Relaxed structures: MgIn8

The outermost plane of In on both faces of a (001) film of MgIn8 was replaced by Al, Ga or Cd. The film has 36 atoms in its cell. They relaxed, at the in-plane lattice that an earlier step gave it.

A (001) film of MgIn8, about 10 Å thick, relaxed in PBEsol:
36
Lattice="9.4923 0 0 0 9.4923 0 0 0 20.3284" pbc="T T F"
In 1.586 1.586 6.467
In 4.746 1.597 6.52
In 7.906 1.586 6.467
In 1.597 4.746 6.52
In 7.895 4.746 6.52
In 1.586 7.906 6.467
In 4.746 7.895 6.52
In 7.906 7.906 6.467
Mg 4.746 4.746 6.668
In 3.143 0 8.928
In 6.35 0 8.928
In 0 3.143 8.928
In 0 6.35 8.928
Mg 0 0 8.968
In 3.163 3.163 8.956
In 6.329 3.163 8.956
In 3.163 6.329 8.956
In 6.329 6.329 8.956
In 1.583 1.583 11.372
In 4.746 1.604 11.4
In 7.909 1.583 11.372
In 1.604 4.746 11.4
Mg 4.746 4.746 11.361
In 7.889 4.746 11.4
In 1.583 7.909 11.372
In 4.746 7.889 11.4
In 7.909 7.909 11.372
Mg 0 0 13.661
In 3.149 0 13.808
In 6.343 0 13.808
In 0 3.149 13.808
In 0 6.343 13.808
In 3.16 3.16 13.861
In 6.332 3.16 13.861
In 3.16 6.332 13.861
In 6.332 6.332 13.861

A (001) film of MgIn8, about 10 Å thick, with Al for the outermost In, relaxed in PBEsol:
36
Lattice="9.4923 0 0 0 9.4923 0 0 0 20.3922" pbc="T T F"
Mg 4.746 4.746 6.464
Al 4.746 1.404 6.736
Al 1.404 4.746 6.736
Al 8.088 4.746 6.736
Al 4.746 8.088 6.736
Al 1.443 1.443 6.858
Al 8.049 1.443 6.858
Al 1.443 8.049 6.858
Al 8.049 8.049 6.858
In 3.156 3.156 8.718
In 6.337 3.156 8.718
In 3.156 6.337 8.718
In 6.337 6.337 8.718
In 3.127 0 9.02
In 6.365 0 9.02
In 0 3.127 9.02
In 0 6.365 9.02
Mg 0 0 9.293
Mg 4.746 4.746 11.099
In 4.746 1.619 11.373
In 1.619 4.746 11.373
In 7.873 4.746 11.373
In 4.746 7.873 11.373
In 1.59 1.59 11.674
In 7.902 1.59 11.674
In 1.59 7.902 11.674
In 7.902 7.902 11.674
Al 3.303 3.303 13.534
Al 6.19 3.303 13.534
Al 3.303 6.19 13.534
Al 6.19 6.19 13.534
Al 3.342 0 13.656
Al 6.15 0 13.656
Al 0 3.342 13.656
Al 0 6.15 13.656
Mg 0 0 13.928

A (001) film of MgIn8, about 10 Å thick, with Ga for the outermost In, relaxed in PBEsol:
36
Lattice="9.4923 0 0 0 9.4923 0 0 0 20.3922" pbc="T T F"
Ga 4.746 1.446 6.74
Ga 1.446 4.746 6.74
Mg 4.746 4.746 6.679
Ga 8.046 4.746 6.74
Ga 4.746 8.046 6.74
Ga 1.436 1.436 6.813
Ga 8.056 1.436 6.813
Ga 1.436 8.056 6.813
Ga 8.056 8.056 6.813
In 3.137 3.137 8.845
In 6.356 3.137 8.845
In 3.137 6.356 8.845
In 6.356 6.356 8.845
In 3.142 0 8.976
In 6.35 0 8.976
In 0 3.142 8.976
In 0 6.35 8.976
Mg 0 0 9.234
Mg 4.746 4.746 11.159
In 4.746 1.604 11.416
In 1.604 4.746 11.416
In 7.888 4.746 11.416
In 4.746 7.888 11.416
In 1.609 1.609 11.547
In 7.883 1.609 11.547
In 1.609 7.883 11.547
In 7.883 7.883 11.547
Ga 3.31 3.31 13.579
Ga 6.182 3.31 13.579
Ga 3.31 6.182 13.579
Ga 6.182 6.182 13.579
Mg 0 0 13.713
Ga 3.3 0 13.652
Ga 6.192 0 13.652
Ga 0 3.3 13.652
Ga 0 6.192 13.652

A (001) film of MgIn8, about 10 Å thick, with Cd for the outermost In, relaxed in PBEsol:
36
Lattice="9.4923 0 0 0 9.4923 0 0 0 20.3922" pbc="T T F"
Cd 4.746 1.617 6.534
Cd 1.617 4.746 6.534
Cd 7.875 4.746 6.534
Cd 4.746 7.875 6.534
Cd 1.653 1.653 6.69
Cd 7.84 1.653 6.69
Mg 4.746 4.746 6.736
Cd 1.653 7.84 6.69
Cd 7.84 7.84 6.69
Mg 0 0 8.829
In 3.188 0 8.944
In 6.304 0 8.944
In 0 3.188 8.944
In 0 6.304 8.944
In 3.187 3.187 9.109
In 6.305 3.187 9.109
In 3.187 6.305 9.109
In 6.305 6.305 9.109
In 1.559 1.559 11.283
In 7.933 1.559 11.283
In 1.559 7.933 11.283
In 7.933 7.933 11.283
In 4.746 1.558 11.448
In 1.558 4.746 11.448
In 7.934 4.746 11.448
In 4.746 7.934 11.448
Mg 4.746 4.746 11.563
Mg 0 0 13.656
Cd 3.094 3.094 13.702
Cd 6.399 3.094 13.702
Cd 3.094 6.399 13.702
Cd 6.399 6.399 13.702
Cd 3.129 0 13.858
Cd 6.363 0 13.858
Cd 0 3.129 13.858
Cd 0 6.363 13.858
